Trigonal Sn2GeSTe2 from first principles

The starting structure is that of Sn2GeTe3 (P-3m1), with 1/3 of the Te replaced by S in one ordered arrangement.

How was it computed?
We optimised the atoms and lattice with plane-wave r2SCAN in VASP, keeping the symmetry. We then ran the hybrid HSE06 (VASP) on the result. For comparison we relaxed it with PBEsol (VASP).

Computing times, on virtual CPUs of a shared AMD EPYC server
Method | k-points | One run
r2SCAN (VASP) | 10×10×4 | not given
r2SCAN (GPAW) | 10×10×4 | 5.2 min on 4 CPUs
PBEsol (VASP) | 10×10×4 | not given
LAK (VASP) | 10×10×4 | not given
PBE0 (VASP) | 6×6×2 | not given
HSE06 (VASP) | 10×10×4 | not given
One run is the wall time to compute the 6-atom cell from scratch, at fixed geometry with those k-points, plus any analysis of its bands, orbitals and charges, which differs between methods. HSE06 (VASP) takes its exact exchange from every second k-point along each axis.

A machine-learned potential finds that this structure, once disturbed, distorts and gains at least 8 meV per atom. Spin-orbit coupling is left out of the properties listed below, though the crystal holds Te. The formation energy's elemental references include the S8 molecule.

Where are the atoms?
data_Sn2GeSTe2
_symmetry_space_group_name_H-M 'P-3m1'
_symmetry_Int_Tables_number 164
_cell_length_a 4.282
_cell_length_b 4.282
_cell_length_c 10.45
_cell_angle_alpha 90
_cell_angle_beta 90
_cell_angle_gamma 120
loop_
_atom_site_label
_atom_site_fract_x
_atom_site_fract_y
_atom_site_fract_z
S1 0 0 0
Ge1 0 0 0.5
Sn1 0.6667 0.3333 0.151
Te1 0.3333 0.6667 0.3375

What is known of its stability?
At 0 K, the machine-learned potential PET-OMat-S finds it unstable, with imaginary vibration at the zone centre (down to 68i cm⁻¹).

What does the calculation predict?
Band gap (eV): r2SCAN gives 0.12, HSE06 gives 0.26, PBEsol gives 0.00
Formation energy (eV/atom): r2SCAN gives −0.204, PBEsol gives −0.267
Volume per atom (Å³): r2SCAN gives 27.66, PBEsol gives 26.67

The r2SCAN gap is so narrow that the bands may be crossed or inverted. PBE0 typically makes a semiconductor's gap 0.5 eV too wide. The hybrid PBE0 in the program VASP disagrees on the band gap, giving 0.75 eV.